Crystal record: Ta4CN (P312)

Ta4CN was derived from Ta4CN (P31m; itself made from Ta2N by substitution) by rearranging the C and N atoms into a pattern of space group P312.

The geometry is from PBEsol (Quantum ESPRESSO, 50 Ry cutoff) under symmetry constraints. Values from the machine-learned potential PET-OMat-S follow a separate relaxation.

Computing times, on virtual CPUs of a shared server
Method | k-points | One run
PBEsol (Quantum ESPRESSO) | 7×7×3 | 3.7 min on 8 CPUs
PET-OMat-S | n/a | under 1 s on 1 CPU
One run is the wall time to compute the 18-atom cell from scratch, at fixed geometry with those k-points, plus any analysis of its bands, orbitals and charges, which differs between methods.

The density of states is a broadened average over interpolated bands, and can be 20% or more from the value at the Fermi level itself. The formation energy's elemental references include diamond-cubic C. The k-mesh alone can make changes of about 3% in the density of states, so its trend here is hardly resolved.

data_Ta4CN
_symmetry_space_group_name_H-M 'P312'
_symmetry_Int_Tables_number 149
_cell_length_a 5.314
_cell_length_b 5.314
_cell_length_c 9.785
_cell_angle_alpha 90
_cell_angle_beta 90
_cell_angle_gamma 120
loop_
_atom_site_label
_atom_site_fract_x
_atom_site_fract_y
_atom_site_fract_z
C1 0.6667 0.3333 0
C2 0.3333 0.6667 0
N1 0 0 0.2507
C3 0.6667 0.3333 0.5
N2 0.3333 0.6667 0.5
Ta1 0 0.3371 0.1274
Ta2 0.0008 0.3362 0.6268

Property | PBEsol | PET-OMat-S
Formation energy (eV/atom) | −0.878 | −0.801
Volume per atom (Å³) | 13.30 | 13.70
Bulk modulus (GPa) | n/a | 276
Density of states within 0.4 eV of E_F (states/eV per atom) | 0.32 | n/a

It has no band gap in PBEsol, and the states at the Fermi level are mainly Ta d.

At 0 K, PET-OMat-S finds no imaginary vibration in a supercell of 72 atoms.